Relaxed structures: Ge3C

One point defect at a time was put into Ge3C: Ge vacancy (next to 3 C); Ge vacancy (next to 1 C); Cu interstitial. The perfect cell has 32 atoms. Its lattice was held, and the atoms relaxed.

A neutral Ge vacancy (next to 3 C) in Ge3C (P63mc), 32-atom cell, relaxed in PBEsol (GPAW):
{"group": "P3m1", "cell": {"a": 7.19, "c": 12.228}, "sites": [["C", "1b", "1/3", "2/3", 0.8421], ["C", "1c", "2/3", "1/3", 0.3469], ["C", "3d", 0.1689, 0.3378, 0.3525], ["C", "3d", 0.3278, 0.1639, 0.8452], ["Ge", "1a", 0, 0, 0.1012], ["Ge", "1a", 0, 0, 0.4249], ["Ge", "1a", 0, 0, 0.9016], ["Ge", "1b", "1/3", "2/3", 0.6764], ["Ge", "1c", "2/3", "1/3", 0.1834], ["Ge", "3d", 0.0033, 0.5017, 0.0914], ["Ge", "3d", 0.0049, 0.5025, 0.3979], ["Ge", "3d", 0.1685, 0.3371, 0.1905], ["Ge", "3d", 0.2611, 0.1306, 0.6797], ["Ge", "3d", 0.5003, 0.0006, 0.8887], ["Ge", "3d", 0.5107, 0.0215, 0.5989]]}

A neutral Ge vacancy (next to 1 C) in Ge3C (P63mc), 32-atom cell, relaxed in PBEsol (GPAW):
{"group": "P3m1", "cell": {"a": 7.19, "c": 12.228}, "sites": [["C", "1a", 0, 0, 0.8481], ["C", "1b", "1/3", "2/3", 0.3527], ["C", "3d", 0.3336, 0.1668, 0.3416], ["C", "3d", 0.5005, 0.001, 0.8368], ["Ge", "1b", "1/3", "2/3", 0.1899], ["Ge", "1c", "2/3", "1/3", 0.0851], ["Ge", "1c", "2/3", "1/3", 0.3886], ["Ge", "1c", "2/3", "1/3", 0.5885], ["Ge", "1c", "2/3", "1/3", 0.8822], ["Ge", "3d", 0.0159, 0.508, 0.6715], ["Ge", "3d", 0.1256, 0.2513, 0.5999], ["Ge", "3d", 0.162, 0.3239, 0.8827], ["Ge", "3d", 0.1654, 0.3308, 0.3986], ["Ge", "3d", 0.1715, 0.3431, 0.086], ["Ge", "3d", 0.3299, 0.1649, 0.1783]]}

A neutral Cu interstitial in Ge3C (P63mc), 32-atom cell, relaxed in PBEsol (GPAW):
33
Lattice="7.19 0 0 -3.595 6.2267 0 0 0 12.2277" pbc="T T T"
Ge -0.028 0.173 1.084
Ge 1.896 3.048 1.103
Ge 5.205 3.039 1.105
Ge -0.031 6.072 1.094
Ge -1.926 5.153 2.118
Ge 1.866 5.16 2.12
Ge -0.042 2.253 2.165
Ge 3.547 1.876 2.315
C -1.848 5.225 4.124
C 1.779 5.231 4.126
C -0.036 2.18 4.174
C 3.557 2.432 4.217
Ge -0.032 0.078 4.709
Ge -1.803 3.261 4.723
Ge 1.726 3.266 4.721
Ge -0.035 5.925 4.735
Cu 3.512 1.626 6.011
Ge -0.012 0.211 7.162
Ge 5.177 3.125 7.195
Ge 1.886 3.152 7.203
Ge -0.016 5.756 7.283
Ge 1.921 0.976 8.253
Ge 5.236 0.962 8.256
Ge 3.544 4.385 8.336
Ge -0.069 3.69 8.45
C 5.341 1.048 10.277
C 1.786 1.054 10.275
C 3.558 4.185 10.333
C -0.037 4.104 10.397
Ge 3.562 0.005 10.863
Ge 7.156 0.037 10.867
Ge 1.791 3.096 10.893
Ge 5.327 3.091 10.896
